Relaxed structures: SnSSe

Biaxial strain was applied to SnSSe in the (0001) plane. Positive strain is tensile. Indices refer to the conventional cell of the ordered crystal (P63mc). The atoms and the rest of the lattice relaxed, so that the only stress is the imposed one.

SnSSe (P63mc), relaxed in r2SCAN+D3(BJ) (VASP):
{"group": "P6_3mc", "cell": {"a": 3.742, "c": 12.219}, "sites": [["S", "2a", 0, 0, 0.0027], ["Se", "2b", "1/3", "2/3", 0.2512], ["Sn", "2b", "1/3", "2/3", 0.6211]]}

SnSSe (P63mc), relaxed in rev-vdW-DF2 (VASP):
{"group": "P6_3mc", "cell": {"a": 3.772, "c": 12.072}, "sites": [["S", "2a", 0, 0, 0.499], ["Se", "2b", "1/3", "2/3", 0.2549], ["Sn", "2b", "1/3", "2/3", 0.6211]]}

SnSSe (P63mc), relaxed in LDA (CP2K):
{"group": "P6_3mc", "cell": {"a": 3.714, "c": 11.686}, "sites": [["S", "2a", 0, 0, 0.4968], ["Se", "2b", "1/3", "2/3", 0.2567], ["Sn", "2b", "1/3", "2/3", 0.6216]]}

SnSSe (P63mc), +1% biaxial strain in the (0001) plane, relaxed in r2SCAN+D3(BJ) (VASP) (doubtful: two programs disagree under rev-vdW-DF2):
{"group": "P6_3mc", "cell": {"a": 3.779, "c": 12.131}, "sites": [["S", "2a", 0, 0, 0.0028], ["Se", "2b", "1/3", "2/3", 0.2511], ["Sn", "2b", "1/3", "2/3", 0.6211]]}

SnSSe (P63mc), +1% biaxial strain in the (0001) plane, relaxed in rev-vdW-DF2 (VASP) (doubtful: two programs disagree under rev-vdW-DF2):
{"group": "P6_3mc", "cell": {"a": 3.809, "c": 11.968}, "sites": [["S", "2a", 0, 0, 0.4989], ["Se", "2b", "1/3", "2/3", 0.255], ["Sn", "2b", "1/3", "2/3", 0.6211]]}

SnSSe (P63mc), +1% biaxial strain in the (0001) plane, relaxed in LDA (CP2K):
{"group": "P6_3mc", "cell": {"a": 3.751, "c": 11.572}, "sites": [["S", "2a", 0, 0, 0.4965], ["Se", "2b", "1/3", "2/3", 0.2569], ["Sn", "2b", "1/3", "2/3", 0.6216]]}

SnSSe (P63mc), +2% biaxial strain in the (0001) plane, relaxed in r2SCAN+D3(BJ) (VASP) (doubtful: two programs disagree under rev-vdW-DF2):
{"group": "P6_3mc", "cell": {"a": 3.817, "c": 12.039}, "sites": [["S", "2a", 0, 0, 0.0029], ["Se", "2b", "1/3", "2/3", 0.251], ["Sn", "2b", "1/3", "2/3", 0.6211]]}

SnSSe (P63mc), +2% biaxial strain in the (0001) plane, relaxed in rev-vdW-DF2 (VASP) (doubtful: two programs disagree under rev-vdW-DF2):
{"group": "P6_3mc", "cell": {"a": 3.847, "c": 11.859}, "sites": [["S", "2a", 0, 0, 0.4988], ["Se", "2b", "1/3", "2/3", 0.2551], ["Sn", "2b", "1/3", "2/3", 0.6212]]}

SnSSe (P63mc), +2% biaxial strain in the (0001) plane, relaxed in LDA (CP2K):
{"group": "P6_3mc", "cell": {"a": 3.788, "c": 11.453}, "sites": [["S", "2a", 0, 0, 0.4961], ["Se", "2b", "1/3", "2/3", 0.2572], ["Sn", "2b", "1/3", "2/3", 0.6217]]}

SnSSe (P63mc), +3% biaxial strain in the (0001) plane, relaxed in r2SCAN+D3(BJ) (VASP) (doubtful: two programs disagree under rev-vdW-DF2):
{"group": "P6_3mc", "cell": {"a": 3.854, "c": 11.94}, "sites": [["S", "2a", 0, 0, 0.003], ["Se", "2b", "1/3", "2/3", 0.2509], ["Sn", "2b", "1/3", "2/3", 0.6211]]}

SnSSe (P63mc), +3% biaxial strain in the (0001) plane, relaxed in rev-vdW-DF2 (VASP) (doubtful: two programs disagree under rev-vdW-DF2):
{"group": "P6_3mc", "cell": {"a": 3.885, "c": 11.745}, "sites": [["S", "2a", 0, 0, 0.4985], ["Se", "2b", "1/3", "2/3", 0.2553], ["Sn", "2b", "1/3", "2/3", 0.6212]]}

SnSSe (P63mc), +3% biaxial strain in the (0001) plane, relaxed in LDA (CP2K):
{"group": "P6_3mc", "cell": {"a": 3.825, "c": 11.331}, "sites": [["S", "2a", 0, 0, 0.4957], ["Se", "2b", "1/3", "2/3", 0.2576], ["Sn", "2b", "1/3", "2/3", 0.6217]]}

SnSSe (P63mc), +3% biaxial strain in the (0001) plane, other dimensions held, relaxed in r2SCAN+D3(BJ) (VASP):
{"group": "P6_3mc", "cell": {"a": 3.854, "c": 12.22}, "sites": [["S", "2a", 0, 0, 0.0055], ["Se", "2b", "1/3", "2/3", 0.2483], ["Sn", "2b", "1/3", "2/3", 0.6211]]}

SnSSe (P63mc), +3% biaxial strain in the (0001) plane, other dimensions held, relaxed in rev-vdW-DF2 (VASP):
{"group": "P6_3mc", "cell": {"a": 3.885, "c": 12.072}, "sites": [["S", "2a", 0, 0, 0.0018], ["Se", "2b", "1/3", "2/3", 0.2521], ["Sn", "2b", "1/3", "2/3", 0.6212]]}

SnSSe (P63mc), +3% biaxial strain in the (0001) plane, other dimensions held, relaxed in LDA (CP2K):
{"group": "P6_3mc", "cell": {"a": 3.825, "c": 11.686}, "sites": [["S", "2a", 0, 0, 0.4994], ["Se", "2b", "1/3", "2/3", 0.2539], ["Sn", "2b", "1/3", "2/3", 0.6216]]}
